Relaxed structures: CaAuZn3

In CaAuZn3, every Zn atom was replaced by Ga, Cd or Hg. Each began in the structure of CaAuZn3, and the atoms and the lattice relaxed within its symmetry.

CaAuZn3 (I4mm), relaxed in PBEsol (our DFT code):
{"group": "I4mm", "cell": {"a": 4.05, "c": 11.436}, "sites": [["Au", "2a", 0, 0, 0.6064], ["Ca", "2a", 0, 0, 0.9994], ["Zn", "2a", 0, 0, 0.3851], ["Zn", "4b", 0, 0.5, 0.2523]]}

CaAuZn3 (I4mm), relaxed in vdW-DF3-opt2 (Quantum ESPRESSO):
{"group": "I4mm", "cell": {"a": 4.053, "c": 11.565}, "sites": [["Au", "2a", 0, 0, 0.6051], ["Ca", "2a", 0, 0, 0.9994], ["Zn", "2a", 0, 0, 0.385], ["Zn", "4b", 0, 0.5, 0.2529]]}

CaAuZn3 (I4mm), relaxed in r2SCAN (our DFT code):
{"group": "I4mm", "cell": {"a": 4.104, "c": 11.387}, "sites": [["Au", "2a", 0, 0, 0.6071], ["Ca", "2a", 0, 0, 0.9997], ["Zn", "2a", 0, 0, 0.3835], ["Zn", "4b", 0, 0.5, 0.2525]]}

CaAuZn3 (I4mm), relaxed in HSE06 (our DFT code):
{"group": "I4mm", "cell": {"a": 4.156, "c": 11.561}, "sites": [["Au", "2a", 0, 0, 0.6067], ["Ca", "2a", 0, 0, 0.0015], ["Zn", "2a", 0, 0, 0.3852], ["Zn", "4b", 0, 0.5, 0.251]]}

CaAuGa3 (I4mm), relaxed in vdW-DF3-opt2 (Quantum ESPRESSO):
{"group": "I4mm", "cell": {"a": 4.179, "c": 11.409}, "sites": [["Au", "2a", 0, 0, 0.6078], ["Ca", "2a", 0, 0, 0.0001], ["Ga", "2a", 0, 0, 0.3877], ["Ga", "4b", 0, 0.5, 0.2499]]}

CaAuGa3 (I4mm), relaxed in r2SCAN (our DFT code):
{"group": "I4mm", "cell": {"a": 4.186, "c": 11.323}, "sites": [["Au", "2a", 0, 0, 0.6093], ["Ca", "2a", 0, 0, 0.9991], ["Ga", "2a", 0, 0, 0.3872], ["Ga", "4b", 0, 0.5, 0.2499]]}

CaAuCd3 (I4mm), relaxed in vdW-DF3-opt2 (Quantum ESPRESSO):
{"group": "I4mm", "cell": {"a": 4.188, "c": 13.5}, "sites": [["Au", "2a", 0, 0, 0.5956], ["Ca", "2a", 0, 0, 0.0188], ["Cd", "2a", 0, 0, 0.3955], ["Cd", "4b", 0, 0.5, 0.2427]]}

CaAuHg3 (I4mm), relaxed in vdW-DF3-opt2 (Quantum ESPRESSO):
{"group": "I4mm", "cell": {"a": 4.248, "c": 13.716}, "sites": [["Au", "2a", 0, 0, 0.5942], ["Ca", "2a", 0, 0, 0.0222], ["Hg", "2a", 0, 0, 0.3966], ["Hg", "4b", 0, 0.5, 0.2411]]}

CaAuHg3 (I4mm), relaxed in HSE06 (our DFT code):
{"group": "I4mm", "cell": {"a": 4.3, "c": 13.607}, "sites": [["Au", "2a", 0, 0, 0.595], ["Ca", "2a", 0, 0, 0.0227], ["Hg", "2a", 0, 0, 0.3959], ["Hg", "4b", 0, 0.5, 0.2409]]}

CaAuHg3 (I4mm), held on the lattice of CaAuZn3, relaxed in PBEsol (our DFT code):
{"group": "I4mm", "cell": {"a": 4.051, "c": 11.434}, "sites": [["Au", "2a", 0, 0, 0.604], ["Ca", "2a", 0, 0, 0.0049], ["Hg", "2a", 0, 0, 0.3933], ["Hg", "4b", 0, 0.5, 0.2466]]}

CaAuHg3 (I4mm), held on the lattice of CaAuZn3, relaxed in vdW-DF3-opt2 (Quantum ESPRESSO):
{"group": "I4mm", "cell": {"a": 4.053, "c": 11.564}, "sites": [["Au", "2a", 0, 0, 0.6031], ["Ca", "2a", 0, 0, 0.0054], ["Hg", "2a", 0, 0, 0.394], ["Hg", "4b", 0, 0.5, 0.2465]]}

CaAuHg3 (I4mm), held on the lattice of CaAuZn3, relaxed in r2SCAN (our DFT code):
{"group": "I4mm", "cell": {"a": 4.104, "c": 11.389}, "sites": [["Au", "2a", 0, 0, 0.605], ["Ca", "2a", 0, 0, 0.0047], ["Hg", "2a", 0, 0, 0.3924], ["Hg", "4b", 0, 0.5, 0.2466]]}
